Relaxed structures: MoGa4

In MoGa4, every Ga atom was replaced by Al, In or Tl. Each began in the structure of MoGa4, and the atoms and the lattice relaxed within its symmetry.

MoAl4 (Immm), held on the lattice of MoGa4, relaxed in PBEsol (VASP) (doubtful):
{"group": "Immm", "cell": {"a": 3.847, "b": 5.92, "c": 7.396}, "sites": [["Al", "8l", 0, 0.2172, 0.3422], ["Mo", "2a", 0, 0, 0]]}
